Monoclinic Na4K2I5Cl from first principles

This crystal was modelled from Na2AgCl3 (Immm) by replacing 83.3% of the Cl by I in an ordered pattern, then replacing Ag by K.

VASP relaxed the cell in HSE06, with PBE PAW potentials (Na_pv, Cl, K_sv, I_GW), a 500 eV cutoff, Gaussian smearing of 0.02 eV, 25% exact exchange screened at 0.2 1/Å, and energies, forces and stresses corrected to twice the k-points along each axis by r2SCAN's change. A copy was also relaxed with r2SCAN (VASP) and the machine-learned potential SevenNet-l3i5.

Computing times, on virtual CPUs of a shared Intel Xeon server
Method | k-points | One run
HSE06 (VASP) | 2×2×2 | 6.2 min on 4 CPUs
r2SCAN (VASP) | 5×5×4 | 4.6 min on 12 CPUs
HSE12 (VASP) | 2×2×2 | 3.5 min on 8 CPUs
SevenNet-l3i5 | n/a | under 1 s on 1 CPU
One run is the wall time to compute the 12-atom cell from scratch, at fixed geometry with those k-points, plus any analysis of its bands, orbitals and charges, which differs between methods. Semilocal runs correct the energies, forces and stresses of HSE06 (VASP) and HSE12 (VASP) for a coarse k-mesh, and a single run's time leaves them out.

Spin-orbit coupling is left out of the properties listed below, though the crystal holds I. The formation energy's elemental references include the I2 molecule. The HSE06 k-mesh is coarse, which can put its gap about 0.05 eV off.

Property | Method and value
Band gap (eV) | HSE06 gives 4.50, r2SCAN gives 4.22
Formation energy (eV/atom) | HSE06 gives −1.577, r2SCAN gives −1.720, SevenNet-l3i5 gives −1.493
Volume per atom (Å³) | HSE06 gives 35.78, r2SCAN gives 35.11, SevenNet-l3i5 gives 36.59
Bulk modulus (GPa) | SevenNet-l3i5 gives 13

In HSE06 the gap is direct; the valence edge is mainly I p; the conduction edge is mainly I s and Na s.

At 0 K, SevenNet-l3i5 finds it unstable, with imaginary vibration at the zone centre (down to 40i cm⁻¹).

The crystal is monoclinic (C2/m). Its primitive cell in extended XYZ format, in Å:
12
Lattice="-2.3248 -3.2923 -7.0246 2.3248 3.2923 -7.0246 4.6379 -6.5765 0" pbc="T T T"
Na 2.242 -3.319 -2.216
Na 0.077 0.031 -9.24
Na 0.077 0.031 -4.809
Na 2.242 -3.319 -11.834
I 2.316 -6.578 -7.025
I 4.641 -3.286 -4.471
I -0.003 -3.29 -4.47
I 4.641 -3.286 -9.578
I -0.003 -3.29 -9.579
Cl 2.322 0.002 -7.025
K 2.316 3.092 -7.025
K 2.327 -3.088 -7.025